Crystal record: Zr2Sn (P63/mmc)

Zr2Sn was derived from Zr2Si (I4/mcm) by replacing Si by Sn, then relaxing it anew from a structure of space group P63/mmc.

Method
We optimised the atoms and lattice with plane-wave r2SCAN in VASP, keeping the symmetry. For comparison we relaxed it with PBEsol (VASP) and the machine-learned potential PET-MAD-S 1.6.

Computing times, on virtual CPUs of a shared Intel Xeon server
Method | k-points | One run
r2SCAN (VASP) | 9×9×6 | not given
r2SCAN (GPAW) | 9×9×6 | 3.4 min on 4 CPUs
PBEsol (VASP) | 9×9×6 | not given
MS2 (GPAW) | 9×9×6 | 3.6 min on 4 CPUs
OFR2 (VASP) | 9×9×6 | not given
PET-MAD-S 1.6 | n/a | under 1 s on 1 CPU
One run is the wall time to compute the 6-atom cell from scratch, at fixed geometry with those k-points, plus any analysis of its bands, orbitals and charges, which differs between methods.

The density of states is a broadened average over interpolated bands, and can be 20% or more from the value at the Fermi level itself.

Structure
The crystal is hexagonal (P63/mmc). Its primitive cell in JSON:
{"lattice_angstrom": [[5.0621, 0.0, 0.0], [-2.5311, 4.3839, 0.0], [0.0, 0.0, 5.9755]], "species": ["Sn", "Sn", "Zr", "Zr", "Zr", "Zr"], "fractional": [[0.3333, 0.6667, 0.75], [0.6667, 0.3333, 0.25], [0.0, 0.0, 0.0], [0.0, 0.0, 0.5], [0.3333, 0.6667, 0.25], [0.6667, 0.3333, 0.75]]}

Properties
Property | Method and value
Formation energy (eV/atom) | r2SCAN gives −0.540, PBEsol gives −0.557, PET-MAD-S 1.6 gives −0.552
Volume per atom (Å³) | r2SCAN gives 22.10, PBEsol gives 21.43, PET-MAD-S 1.6 gives 22.06
Bulk modulus (GPa) | PET-MAD-S 1.6 gives 106
Density of states at E_F (states/eV per atom) | r2SCAN gives 0.30, PBEsol gives 0.39

It has no band gap in r2SCAN, and the states at the Fermi level are mainly Zr d. With 12×12×9 k-points in place of 9×9×6, r2SCAN gives a density of states at E_F of 0.34 states/eV per atom.

Stability
At 0 K, PET-MAD-S 1.6 finds no imaginary vibration in a supercell of 48 atoms.